Relaxed structures: HfZr3Se8

In HfZr3Se8, every Zr atom was replaced by Ti or Sn. Each began in the structure of HfZr3Se8, and the atoms and the lattice relaxed within its symmetry.

HfTi3Se8 (P-43m), unstable to distortion according to a learned potential, relaxed in PBEsol (VASP):
{"group": "P-43m", "cell": {"a": 6.325}, "sites": [["Hf", "1b", 0.5, 0.5, 0.5], ["Se", "4e", 0.2159, 0.2159, 0.7841], ["Se", "4e", 0.2658, 0.2658, 0.2658], ["Ti", "3d", 0, 0, 0.5]]}

HfTi3Se8 (P-43m), held on the lattice of HfZr3Se8, relaxed in r2SCAN (VASP):
{"group": "P-43m", "cell": {"a": 6.596}, "sites": [["Hf", "1b", 0.5, 0.5, 0.5], ["Se", "4e", 0.2114, 0.2114, 0.7886], ["Se", "4e", 0.271, 0.271, 0.271], ["Ti", "3d", 0, 0, 0.5]]}

HfTi3Se8 (P-43m), held on the lattice of HfZr3Se8, relaxed in PBEsol (VASP):
{"group": "P-43m", "cell": {"a": 6.527}, "sites": [["Hf", "1b", 0.5, 0.5, 0.5], ["Se", "4e", 0.2127, 0.2127, 0.7873], ["Se", "4e", 0.2687, 0.2687, 0.2687], ["Ti", "3d", 0, 0, 0.5]]}
